Relaxed structures: YbReMnSb2

A uniaxial stress strained YbReMnSb2 along [0001]. Positive strain is tensile. The atoms and the rest of the lattice relaxed, so that the only stress is the imposed one.

YbReMnSb2 (P3m1), -1.5% uniaxial strain along [0001], spin-polarized, relaxed in PBE (VASP):
{"group": "P3m1", "cell": {"a": 4.002, "c": 8.311}, "sites": [["Mn", "1a", 0, 0, 0.4242], ["Re", "1c", "2/3", "1/3", 0.5732], ["Sb", "1a", 0, 0, 0.7488], ["Sb", "1c", "2/3", "1/3", 0.2549], ["Yb", "1b", "1/3", "2/3", 0.999]]}

YbReMnSb2 (P3m1), -0.75% uniaxial strain along [0001], spin-polarized, relaxed in PBE (VASP):
{"group": "P3m1", "cell": {"a": 3.987, "c": 8.374}, "sites": [["Mn", "1a", 0, 0, 0.4254], ["Re", "1c", "2/3", "1/3", 0.5716], ["Sb", "1a", 0, 0, 0.7484], ["Sb", "1c", "2/3", "1/3", 0.2554], ["Yb", "1b", "1/3", "2/3", 0.9992]]}

YbReMnSb2 (P3m1), +0.75% uniaxial strain along [0001], spin-polarized, relaxed in PBE (VASP):
{"group": "P3m1", "cell": {"a": 3.96, "c": 8.5}, "sites": [["Mn", "1a", 0, 0, 0.427], ["Re", "1c", "2/3", "1/3", 0.5692], ["Sb", "1a", 0, 0, 0.7474], ["Sb", "1c", "2/3", "1/3", 0.2567], ["Yb", "1b", "1/3", "2/3", 0.9997]]}

YbReMnSb2 (P3m1), +1.5% uniaxial strain along [0001], spin-polarized, relaxed in PBE (VASP):
{"group": "P3m1", "cell": {"a": 3.95, "c": 8.564}, "sites": [["Mn", "1a", 0, 0, 0.4277], ["Re", "1c", "2/3", "1/3", 0.5683], ["Sb", "1a", 0, 0, 0.7467], ["Sb", "1c", "2/3", "1/3", 0.2575], ["Yb", "1b", "1/3", "2/3", 0.9998]]}

YbReMnSb2 (P3m1), +1.5% uniaxial strain along [0001], other dimensions held, spin-polarized, relaxed in PBE (VASP):
{"group": "P3m1", "cell": {"a": 3.973, "c": 8.564}, "sites": [["Mn", "1a", 0, 0, 0.4277], ["Re", "1c", "2/3", "1/3", 0.5687], ["Sb", "1a", 0, 0, 0.7459], ["Sb", "1c", "2/3", "1/3", 0.2581], ["Yb", "1b", "1/3", "2/3", 0.9997]]}
